Relaxed structures: PdZn3

Films of PdZn3 with (100) faces were cut to different thicknesses. Each has the bulk's composition, and bare surfaces. The in-plane lattice was held at the bulk's, and all atoms relaxed.

The (100) surface of PdZn3 (I4/mmm), 3.7 Å film, relaxed in r2SCAN:
8
Lattice="8.0648 0 0 0 3.71 0 0 0 14.8487" pbc="T T F"
Zn 0 1.855 6.424
Zn 2.127 0 6.462
Zn 5.938 0 6.462
Pd 4.032 1.855 6.728
Pd 0 0 8.12
Zn 4.032 0 8.425
Zn 1.905 1.855 8.387
Zn 6.16 1.855 8.387

The (100) surface of PdZn3 (I4/mmm), 3.7 Å film, relaxed in PBEsol:
8
Lattice="8.0084 0 0 0 3.6955 0 0 0 14.8487" pbc="T T F"
Zn 0 1.848 6.282
Zn 2.19 0 6.46
Zn 5.818 0 6.46
Pd 4.004 1.848 6.899
Pd 0 0 7.95
Zn 1.814 1.848 8.389
Zn 6.195 1.848 8.389
Zn 4.004 0 8.567

The (100) surface of PdZn3 (I4/mmm), 5.5 Å film, relaxed in r2SCAN:
12
Lattice="8.0648 0 0 0 3.71 0 0 0 16.6973" pbc="T T F"
Zn 2.077 0 6.477
Zn 5.988 0 6.477
Zn 0 1.855 6.507
Pd 4.032 1.855 6.631
Pd 0 0 8.349
Zn 4.032 0 8.349
Zn 1.982 1.855 8.349
Zn 6.082 1.855 8.349
Pd 4.032 1.855 10.066
Zn 2.077 0 10.22
Zn 5.988 0 10.22
Zn 0 1.855 10.19

The (100) surface of PdZn3 (I4/mmm), 5.5 Å film, relaxed in PBEsol:
12
Lattice="8.0084 0 0 0 3.6955 0 0 0 16.6973" pbc="T T F"
Zn 2.068 0 6.478
Zn 5.94 0 6.478
Zn 0 1.848 6.508
Pd 4.004 1.848 6.638
Pd 0 0 8.349
Zn 4.004 0 8.349
Zn 1.965 1.848 8.349
Zn 6.044 1.848 8.349
Pd 4.004 1.848 10.06
Zn 2.068 0 10.219
Zn 5.94 0 10.219
Zn 0 1.848 10.19

The (100) surface of PdZn3 (I4/mmm), 7.4 Å film, relaxed in r2SCAN:
16
Lattice="8.0648 0 0 0 3.71 0 0 0 18.546" pbc="T T F"
Zn 2.106 0 6.469
Zn 5.958 0 6.469
Zn 0 1.855 6.521
Pd 4.032 1.855 6.636
Pd 0 0 8.349
Zn 2.003 1.855 8.337
Zn 6.062 1.855 8.337
Zn 4.032 0 8.382
Zn 2.029 0 10.209
Zn 6.035 0 10.209
Zn 0 1.855 10.164
Pd 4.032 1.855 10.197
Pd 0 0 11.91
Zn 4.032 0 12.025
Zn 1.926 1.855 12.077
Zn 6.139 1.855 12.077

The (100) surface of PdZn3 (I4/mmm), 7.4 Å film, relaxed in PBEsol:
16
Lattice="8.0084 0 0 0 3.6955 0 0 0 18.546" pbc="T T F"
Zn 2.095 0 6.471
Zn 5.913 0 6.471
Zn 0 1.848 6.519
Pd 4.004 1.848 6.647
Zn 1.987 1.848 8.339
Zn 6.022 1.848 8.339
Pd 0 0 8.35
Zn 4.004 0 8.389
Zn 2.018 0 10.207
Zn 5.991 0 10.207
Zn 0 1.848 10.157
Pd 4.004 1.848 10.196
Pd 0 0 11.899
Zn 4.004 0 12.027
Zn 1.909 1.848 12.075
Zn 6.099 1.848 12.075

The (100) surface of PdZn3 (I4/mmm), 9.2 Å film, relaxed in r2SCAN:
20
Lattice="8.0648 0 0 0 3.71 0 0 0 20.3946" pbc="T T F"
Zn 2.102 0 6.45
Zn 5.963 0 6.45
Zn 0 1.855 6.509
Pd 4.032 1.855 6.625
Zn 1.996 1.855 8.317
Zn 6.068 1.855 8.317
Pd 0 0 8.369
Zn 4.032 0 8.37
Zn 2.016 0 10.197
Zn 6.049 0 10.197
Zn 0 1.855 10.197
Pd 4.032 1.855 10.197
Pd 0 0 12.026
Zn 4.032 0 12.025
Zn 1.996 1.855 12.078
Zn 6.068 1.855 12.078
Pd 4.032 1.855 13.77
Zn 2.102 0 13.945
Zn 5.963 0 13.945
Zn 0 1.855 13.886

The (100) surface of PdZn3 (I4/mmm), 9.2 Å film, relaxed in PBEsol:
20
Lattice="8.0084 0 0 0 3.6955 0 0 0 20.3946" pbc="T T F"
Zn 2.092 0 6.456
Zn 5.916 0 6.456
Zn 0 1.848 6.512
Pd 4.004 1.848 6.641
Zn 1.98 1.848 8.325
Zn 6.029 1.848 8.325
Pd 0 0 8.372
Zn 4.004 0 8.381
Zn 1.999 0 10.197
Zn 6.009 0 10.197
Zn 0 1.848 10.197
Pd 4.004 1.848 10.197
Pd 0 0 12.022
Zn 4.004 0 12.013
Zn 1.98 1.848 12.07
Zn 6.029 1.848 12.07
Pd 4.004 1.848 13.754
Zn 2.092 0 13.938
Zn 5.916 0 13.938
Zn 0 1.848 13.883
